Ti3VC2N2 (P4mm)

The starting structure is that of TiN (Fm-3m), with 1/2 of the N replaced by C and 1/4 of the Ti replaced by V in one ordered arrangement.

How was it computed?
Our DFT code relaxed the cell in r2SCAN, with our DFT code's soft PAW datasets, plane waves to 500 eV, Gaussian smearing of 0.1 eV. A copy was also relaxed with PBEsol (our DFT code).

Computing times, on virtual CPUs of a shared AMD EPYC server
Method | k-points | One run
r2SCAN (our DFT code) | 12×12×4 | 39 s on 1 CPU
PBEsol (our DFT code) | 12×12×4 | 30 s on 1 CPU
SCAN (VASP) | 12×12×4 | not given
MS1 (VASP) | 12×12×4 | not given
HSE06 (our DFT code) | 10×10×3 | 81 s on 2 CPUs
HISS (our DFT code) | 10×10×3 | 92 s on 2 CPUs
RPA@r2SCAN (VASP) | n/a | not given
One run is the wall time to compute the 8-atom cell from scratch, at fixed geometry with those k-points, plus any analysis of its bands, orbitals and charges, which differs between methods. The RPA's time for a cell covers about twenty starts of its program, on the primitive cell and several k-meshes, which count as one run.

The formation energy's elemental references include diamond-cubic C. The resistivity is only the part that phonons cause in a perfect, ordered crystal, by the Boltzmann equation with harmonic phonons and no thermal expansion. In tests, half of 74 compounds measured 1.1 to 2 times r2SCAN's value, or 1.2 to 2.1 times PBEsol's, in part from their defects. A quarter measured more, carbides often several times as much, and a few about a third less than was computed. With a mean free path under about 3 nm a real metal's resistivity begins to saturate. That is left out, and may be why PBEsol puts titanium's and vanadium's about 25% high. Vanadium's is 60% high in r2SCAN, which makes its coupling too strong. The mean over directions is the inverse of the mean conductivity, and is near a polycrystal's value.

What does the calculation predict?
Property | r2SCAN | PBEsol
Formation energy (eV/atom) | −1.389 | −1.328
Volume per atom (Å³) | 9.51 | 9.31
Resistivity from phonons at 300 K (mean over directions), in μΩ cm | n/a | 37.1
Bulk modulus (GPa) | n/a | 294

It has no band gap in r2SCAN, and the states at the Fermi level are mainly Ti d and V d. It has none in HSE06 or HISS either.

What is known of its stability?
At 0 K, r2SCAN finds no imaginary vibration in a supercell of 400 atoms. The RPA's numerical error is about 5 meV per atom in a crystal with a clear gap and 15 in one without, or at times three times that, so it doesn't resolve smaller differences. In RPA@r2SCAN (VASP), at the r2SCAN geometry, this crystal's formation energy from the elements is −1.241 eV/atom.

Where are the atoms?
The crystal is tetragonal (P4mm). Its primitive cell in fractional coordinates:
a, b, c = 2.991, 2.991, 8.508 Å; α, β, γ = 90°, 90°, 90°
C 0 0 0.2495
C 0.5 0.5 0.4984
N 0 0 0.7523
N 0.5 0.5 0.9987
Ti 0 0 0.0084
Ti 0 0 0.4949
Ti 0.5 0.5 0.7427
V 0.5 0.5 0.2552